Relaxed structures: TaMoC2

In TaMoC2, every Ta atom was replaced by V or Cr. Each began in the structure of TaMoC2, and the atoms and the lattice relaxed within its symmetry.

CrMoC2 (P4/mmm), spin-polarized, unstable to distortion according to a learned potential, relaxed in PBE (VASP):
{"group": "P4/mmm", "cell": {"a": 3.033, "c": 4.233}, "sites": [["C", "1b", 0, 0, 0.5], ["C", "1c", 0.5, 0.5, 0], ["Cr", "1a", 0, 0, 0], ["Mo", "1d", 0.5, 0.5, 0.5]]}

VMoC2 (P4/mmm), held on the lattice of TaMoC2, relaxed in PBE (VASP):
{"group": "P4/mmm", "cell": {"a": 3.13, "c": 4.427}, "sites": [["C", "1b", 0, 0, 0.5], ["C", "1c", 0.5, 0.5, 0], ["Mo", "1d", 0.5, 0.5, 0.5], ["V", "1a", 0, 0, 0]]}
